Relaxed structures: Y3Co2Sn3

In Y3Co2Sn3, one Sn atom in 12 (3-fold site) was replaced by Pb or Bi. All runs used one cell of 32 atoms, in which the atoms and the lattice relaxed.

Y3Co2Sn3 (P-1), relaxed in r2SCAN:
{"group": "P-1", "cell": {"a": 4.351, "b": 5.043, "c": 8.523, "alpha": 99.66, "beta": 104.78, "gamma": 90.01}, "sites": [["Co", "2i", 0.2192, 0.1123, 0.4386], ["Sn", "1e", 0.5, 0.5, 0], ["Sn", "2i", 0.3573, 0.9287, 0.7146], ["Y", "1a", 0, 0, 0], ["Y", "2i", 0.1688, 0.588, 0.3378]]}

Y3Co2Sn3 (P-1), relaxed in PBEsol:
{"group": "P-1", "cell": {"a": 4.323, "b": 4.983, "c": 8.41, "alpha": 99.55, "beta": 104.88, "gamma": 90.01}, "sites": [["Co", "2i", 0.2197, 0.1122, 0.4396], ["Sn", "1e", 0.5, 0.5, 0], ["Sn", "2i", 0.3592, 0.927, 0.7183], ["Y", "1a", 0, 0, 0], ["Y", "2i", 0.1686, 0.5885, 0.3375]]}

Y3Co2Sn3 (P-1), relaxed in HSE12:
{"group": "P-1", "cell": {"a": 4.351, "b": 4.987, "c": 8.505, "alpha": 80.23, "beta": 75.18, "gamma": 89.99}, "sites": [["Co", "2i", 0.219, 0.1168, 0.5625], ["Sn", "1e", 0.5, 0.5, 0], ["Sn", "2i", 0.3566, 0.9235, 0.2868], ["Y", "1a", 0, 0, 0], ["Y", "2i", 0.1689, 0.5952, 0.6624]]}

Y3Co2Sn3 (P-1), relaxed in HSE06:
{"group": "P-1", "cell": {"a": 4.359, "b": 4.996, "c": 8.502, "alpha": 99.63, "beta": 104.83, "gamma": 90.03}, "sites": [["Co", "2i", 0.2182, 0.116, 0.4371], ["Sn", "1e", 0.5, 0.5, 0], ["Sn", "2i", 0.3571, 0.9267, 0.7141], ["Y", "1a", 0, 0, 0], ["Y", "2i", 0.1692, 0.5929, 0.3385]]}

Pb substituting for Sn (3-fold site) in Y3Co2Sn3 (P-1), 1 in 12, relaxed in r2SCAN:
32
Lattice="-7.3816 -2.1768 -4.9773 1.7699 0.0009 -9.9366 0.8842 -8.7058 -4.9677" pbc="T T T"
Co -0.914 -8.685 -15.469
Y -5.592 -6.543 -14.907
Sn -3.314 -4.35 -14.561
Sn -3.324 -8.703 -14.547
Co -2.088 -6.527 -14.351
Y -0.505 -8.697 -12.858
Y -0.51 -4.375 -12.871
Sn 2.206 -6.529 -12.42
Sn -6.04 -4.353 -12.396
Y -3.341 -6.524 -11.986
Y -3.34 -2.175 -11.986
Co -1.75 -8.706 -10.503
Co -1.799 -4.371 -10.497
Sn -0.53 -6.524 -10.297
Pb -0.475 -2.174 -10.314
Y -6.472 -10.861 -9.94
Y 1.768 -8.696 -9.932
Sn -4.187 -8.704 -9.591
Sn -4.217 -4.361 -9.58
Co -2.964 -6.528 -9.382
Co -3 -2.181 -9.387
Y -1.389 -8.681 -7.903
Y -1.392 -4.361 -7.89
Sn 1.326 -6.528 -7.451
Sn -6.915 -4.354 -7.485
Y -4.226 -6.538 -7.021
Y -4.213 -2.177 -7.021
Co -2.642 -4.352 -5.535
Sn -1.42 -6.534 -5.326
Sn -1.41 -2.178 -5.32
Y 0.88 -4.37 -4.966
Co -3.852 -2.177 -4.414

Pb substituting for Sn (3-fold site) in Y3Co2Sn3 (P-1), 1 in 12, relaxed in PBEsol:
32
Lattice="-7.2797 -2.1646 -4.9256 1.7352 0.0007 -9.8181 0.8669 -8.6571 -4.9086" pbc="T T T"
Co -0.92 -8.636 -15.291
Y -5.525 -6.508 -14.737
Sn -3.32 -8.656 -14.372
Sn -3.313 -4.325 -14.383
Co -2.067 -6.49 -14.185
Y -0.507 -8.648 -12.71
Y -0.51 -4.349 -12.721
Sn 2.165 -6.492 -12.271
Sn -5.965 -4.328 -12.258
Y -3.307 -6.49 -11.846
Y -3.306 -2.162 -11.847
Co -1.742 -8.658 -10.38
Co -1.787 -4.348 -10.377
Sn -0.499 -6.488 -10.183
Pb -0.449 -2.162 -10.197
Y -6.389 -10.799 -9.829
Y 1.734 -8.648 -9.815
Sn -4.167 -8.655 -9.472
Sn -4.196 -4.336 -9.465
Co -2.924 -6.492 -9.274
Co -2.958 -2.169 -9.279
Y -1.371 -8.633 -7.812
Y -1.376 -4.337 -7.802
Sn 1.3 -6.492 -7.361
Sn -6.821 -4.33 -7.403
Y -4.175 -6.5 -6.939
Y -4.163 -2.164 -6.939
Co -2.618 -4.327 -5.471
Sn -1.373 -6.496 -5.272
Sn -1.362 -2.166 -5.267
Y 0.863 -4.345 -4.909
Co -3.794 -2.165 -4.366

Pb substituting for Sn (3-fold site) in Y3Co2Sn3 (P-1), 1 in 12, relaxed in HSE12:
32
Lattice="-7.359 -2.1763 -4.9169 1.7714 0.0012 -9.8266 0.8861 -8.7086 -4.9121" pbc="T T T"
Co -0.894 -8.683 -15.317
Y -5.585 -10.876 -14.739
Y -5.57 -6.536 -14.737
Sn -3.302 -8.7 -14.351
Sn -3.286 -4.349 -14.364
Co -2.082 -6.528 -14.165
Y -0.486 -8.699 -12.752
Y -0.487 -4.376 -12.768
Sn 2.207 -6.53 -12.283
Sn -6.013 -4.353 -12.25
Y -3.334 -6.525 -11.809
Y -3.334 -2.174 -11.809
Co -1.726 -8.71 -10.405
Co -1.775 -4.375 -10.402
Sn -0.525 -6.526 -10.21
Pb -0.481 -2.173 -10.232
Y -6.449 -10.869 -9.825
Sn -4.163 -8.708 -9.449
Sn -4.193 -4.364 -9.44
Co -3.013 -2.178 -9.252
Co -2.959 -6.532 -9.25
Y -1.364 -8.684 -7.854
Y -1.374 -4.36 -7.842
Sn 1.328 -6.53 -7.368
Sn -6.894 -4.355 -7.397
Y -4.219 -6.538 -6.9
Y -4.206 -2.178 -6.904
Co -2.618 -4.352 -5.497
Sn -1.417 -6.536 -5.296
Sn -1.406 -2.179 -5.29
Y 0.882 -4.372 -4.912
Co -3.843 -2.176 -4.339

Pb substituting for Sn (3-fold site) in Y3Co2Sn3 (P-1), 1 in 12, relaxed in HSE06:
32
Lattice="-7.3622 -2.1816 -4.9358 1.7586 0.0029 -9.8449 0.8778 -8.725 -4.9202" pbc="T T T"
Co -0.909 -8.698 -15.345
Y -5.603 -10.897 -14.775
Y -5.588 -6.55 -14.773
Sn -3.324 -8.717 -14.403
Sn -3.309 -4.357 -14.415
Co -2.105 -6.54 -14.201
Y -0.513 -8.715 -12.765
Y -0.514 -4.383 -12.78
Sn 2.191 -6.541 -12.304
Sn -6.027 -4.361 -12.285
Y -3.338 -6.537 -11.851
Y -3.336 -2.178 -11.85
Co -1.736 -8.725 -10.424
Co -1.783 -4.382 -10.421
Sn -0.534 -6.538 -10.213
Pb -0.488 -2.176 -10.234
Y -6.46 -10.888 -9.851
Sn -4.18 -8.724 -9.491
Sn -4.208 -4.372 -9.483
Co -2.975 -6.545 -9.278
Co -3.024 -2.183 -9.279
Y -1.388 -8.701 -7.857
Y -1.395 -4.368 -7.846
Sn 1.317 -6.542 -7.381
Sn -6.9 -4.364 -7.419
Y -4.217 -6.551 -6.932
Y -4.204 -2.181 -6.935
Co -2.621 -4.36 -5.505
Sn -1.419 -6.548 -5.291
Sn -1.408 -2.183 -5.285
Y 0.875 -4.379 -4.92
Co -3.854 -2.182 -4.358

Bi substituting for Sn (3-fold site) in Y3Co2Sn3 (P-1), 1 in 12, relaxed in r2SCAN:
32
Lattice="-7.3756 -2.1737 -4.9954 1.7739 -0.0015 -9.9795 0.8869 -8.6921 -4.9911" pbc="T T T"
Co -0.912 -8.68 -15.548
Y -5.583 -6.515 -14.957
Sn -3.315 -8.688 -14.607
Sn -3.299 -4.349 -14.629
Co -2.07 -6.524 -14.413
Y -0.505 -8.665 -12.898
Y -0.502 -4.375 -12.943
Sn 2.207 -6.52 -12.475
Sn -6.008 -4.346 -12.371
Y -3.332 -6.508 -12.034
Y -3.341 -2.167 -12.045
Co -1.799 -4.358 -10.553
Co -1.737 -8.688 -10.549
Sn -0.523 -6.499 -10.337
Bi -0.491 -2.173 -10.337
Y 1.769 -8.658 -9.974
Sn -4.176 -8.694 -9.64
Sn -4.216 -4.351 -9.629
Co -2.956 -6.514 -9.421
Co -2.988 -2.178 -9.406
Y -1.383 -8.666 -7.954
Y -1.397 -4.37 -7.911
Sn -6.897 -4.35 -7.557
Sn 1.328 -6.518 -7.485
Y -4.226 -6.542 -7.056
Y -4.211 -2.178 -7.052
Co -2.635 -4.352 -5.564
Sn -1.414 -6.538 -5.352
Sn -1.401 -2.177 -5.342
Y 0.881 -4.389 -4.987
Y -7.349 -2.172 -4.994
Co -3.842 -2.176 -4.446

Bi substituting for Sn (3-fold site) in Y3Co2Sn3 (P-1), 1 in 12, relaxed in PBEsol:
32
Lattice="-7.2804 -2.1603 -4.9402 1.7412 -0.0008 -9.8551 0.8704 -8.6392 -4.9283" pbc="T T T"
Co -0.919 -8.626 -15.359
Y -5.522 -6.48 -14.778
Sn -3.314 -8.635 -14.423
Sn -3.3 -4.322 -14.44
Co -2.049 -6.483 -14.236
Y -0.502 -4.344 -12.783
Y -0.505 -8.615 -12.746
Sn 2.169 -6.478 -12.318
Sn -5.944 -4.32 -12.24
Y -3.301 -6.474 -11.886
Y -3.31 -2.153 -11.896
Co -1.735 -8.636 -10.422
Co -1.788 -4.332 -10.426
Sn -0.493 -6.463 -10.219
Bi -0.465 -2.159 -10.219
Y 1.736 -8.61 -9.852
Sn -4.161 -8.64 -9.511
Sn -4.197 -4.325 -9.504
Co -2.916 -6.474 -9.307
Co -2.95 -2.164 -9.295
Y -1.365 -8.615 -7.856
Y -1.381 -4.342 -7.82
Sn -6.808 -4.324 -7.462
Sn 1.305 -6.479 -7.391
Y -4.177 -6.498 -6.968
Y -4.164 -2.161 -6.964
Co -2.615 -4.324 -5.496
Sn -1.369 -6.495 -5.295
Sn -1.357 -2.163 -5.287
Y 0.865 -4.357 -4.927
Y -7.255 -2.153 -4.935
Co -3.787 -2.162 -4.391

Bi substituting for Sn (3-fold site) in Y3Co2Sn3 (P-1), 1 in 12, relaxed in HSE12:
32
Lattice="-7.3414 -2.1722 -4.9291 1.7862 0.002 -9.8789 0.892 -8.6877 -4.9379" pbc="T T T"
Co -0.873 -8.673 -15.397
Y -5.541 -6.493 -14.786
Sn -3.274 -8.679 -14.413
Sn -3.255 -4.341 -14.429
Co -2.045 -6.52 -14.236
Y -0.462 -4.373 -12.852
Y -0.472 -8.658 -12.798
Sn 2.221 -6.513 -12.348
Sn -5.96 -4.342 -12.214
Y -3.316 -6.506 -11.859
Y -3.328 -2.158 -11.871
Co -1.7 -8.681 -10.454
Co -1.764 -4.349 -10.452
Sn -0.508 -6.489 -10.255
Bi -0.476 -2.168 -10.265
Y 1.782 -8.644 -9.875
Sn -4.141 -8.694 -9.497
Sn -4.183 -4.347 -9.485
Co -2.939 -6.508 -9.294
Co -2.967 -2.177 -9.277
Y -1.347 -8.662 -7.912
Y -1.37 -4.365 -7.864
Sn -6.868 -4.346 -7.482
Sn 1.338 -6.515 -7.406
Y -4.214 -6.531 -6.933
Y -4.196 -2.18 -6.935
Co -2.603 -4.347 -5.528
Sn -1.404 -6.537 -5.326
Sn -1.385 -2.175 -5.316
Y 0.887 -4.393 -4.934
Y -7.322 -2.186 -4.934
Co -3.82 -2.173 -4.37

Bi substituting for Sn (3-fold site) in Y3Co2Sn3 (P-1), 1 in 12, relaxed in HSE06:
32
Lattice="-7.3497 -2.1777 -4.9526 1.7653 0.0022 -9.8921 0.8808 -8.7071 -4.9445" pbc="T T T"
Co -0.897 -8.692 -15.422
Y -5.571 -6.514 -14.823
Sn -3.307 -8.7 -14.464
Sn -3.29 -4.352 -14.481
Co -2.08 -6.534 -14.27
Y -0.502 -4.38 -12.858
Y -0.508 -8.678 -12.808
Sn 2.195 -6.527 -12.363
Sn -5.987 -4.352 -12.256
Y -3.327 -6.52 -11.901
Y -3.338 -2.165 -11.913
Co -1.718 -8.701 -10.471
Co -1.778 -4.36 -10.471
Sn -0.525 -6.506 -10.257
Bi -0.493 -2.174 -10.262
Y 1.76 -8.668 -9.887
Sn -4.165 -8.712 -9.538
Sn -4.204 -4.357 -9.529
Co -2.963 -6.525 -9.322
Co -2.989 -2.181 -9.305
Y -1.378 -8.683 -7.912
Y -1.396 -4.376 -7.866
Sn -6.878 -4.357 -7.5
Sn 1.321 -6.529 -7.416
Y -4.216 -6.547 -6.967
Y -4.199 -2.182 -6.967
Co -2.611 -4.358 -5.534
Sn -1.411 -6.55 -5.319
Sn -1.394 -2.18 -5.31
Y -7.329 -2.186 -4.956
Y 0.876 -4.398 -4.941
Co -3.838 -2.179 -4.39
